Crystal record: Ta6PtPd (P4/mmm)

Ta6PtPd was modelled from V6PtPd (P4/mmm; itself made from Fe3Pt by substitution) by replacing V by Ta.

VASP relaxed the cell in PBE, with PBE PAW potentials (Pd, Ta_pv, Pt), a 500 eV cutoff, Gaussian smearing of 0.1 eV. A copy was also relaxed with the machine-learned potential PET-OMat-S.

Computing times, on virtual CPUs of a shared server
Method | k-points | One run
PBE (VASP) | 9×9×6 | 2.5 min on 2 CPUs
PET-OMat-S | n/a | under 1 s on 1 CPU
One run is the wall time to compute the 8-atom cell from scratch, at fixed geometry with those k-points, plus any analysis of its bands, orbitals and charges, which differs between methods.

A machine-learned potential finds that this structure, once disturbed, distorts and gains at least 14 meV per atom. The density of states is a broadened average over interpolated bands, and can be 20% or more from the value at the Fermi level itself.

Method | Formation energy (eV/atom) | Volume per atom (Å³) | Bulk modulus (GPa) | Density of states at E_F (states/eV per atom)
PBE | −0.190 | 17.39 | n/a | 0.95
PET-OMat-S | −0.199 | 17.39 | 202 | n/a

It has no band gap in PBE, and the states at the Fermi level are mainly Ta d.

At 0 K, PET-OMat-S finds it unstable, with imaginary vibration in a supercell of 64 atoms (down to 85i cm⁻¹).

The crystal is tetragonal (P4/mmm). Its primitive cell in POSCAR format:
Ta6PtPd
1.0
-4.5149 0 0
0 -4.5149 0
0 0 6.8252
Ta Pd Pt
6 1 1
Direct
0.5 0.5 0
0.5 0 0.2505
0 0.5 0.2505
0.5 0.5 0.5
0.5 0 0.7495
0 0.5 0.7495
0 0 0.5
0 0 0